SrNb3C6 (R3m)

This crystal was built from SrNb3O6 (R3m; itself made from BaNb3O6 by substitution) by replacing O by C.

Structure relaxed by PBE in a DFT program. Relaxed separately: the machine-learned potential MACE-MPA-0.

Computing times, on virtual CPUs of a shared Intel Xeon (Granite Rapids) server
Method | k-points | One run
PBE | 11×11×11 | 67 s on 1 CPU
r2SCAN | 11×11×11 | 3.9 min on 1 CPU
MACE-MPA-0 | n/a | under 1 s on 1 CPU
One run is the wall time to compute the 10-atom cell from scratch, at fixed geometry with those k-points, plus any analysis of its bands, orbitals and charges, which differs between methods.

An atom moved by 1.5 Å as the cell relaxed, so its bonds may not be those that it was built with. The cell's proportions changed by 25% as it relaxed. The density of states is a broadened average over interpolated bands, and can be 20% or more from the value at the Fermi level itself. The formation energy's elemental references include diamond-cubic C.

Formation energy (eV/atom): PBE gives 0.086, MACE-MPA-0 gives 0.086
Volume per atom (Å³): PBE gives 12.78, MACE-MPA-0 gives 12.73
Bulk modulus (GPa): MACE-MPA-0 gives 158
Density of states at E_F (states/eV per atom): PBE gives 0.39

It has no band gap in PBE, and the states at the Fermi level are mainly Nb d and C p.

At 0 K, MACE-MPA-0 finds no imaginary vibration in a supercell of 20 atoms. In PBE it is unstable against its elements.

data_SrNb3C6
_symmetry_space_group_name_H-M 'R3m'
_symmetry_Int_Tables_number 160
_cell_length_a 11.453
_cell_length_b 11.453
_cell_length_c 3.374
_cell_angle_alpha 90
_cell_angle_beta 90
_cell_angle_gamma 120
loop_
_atom_site_label
_atom_site_fract_x
_atom_site_fract_y
_atom_site_fract_z
C1 0.4593 0.1696 0.0023
Sr1 0 0 0.1543
Nb1 0.1772 0.3545 0.2124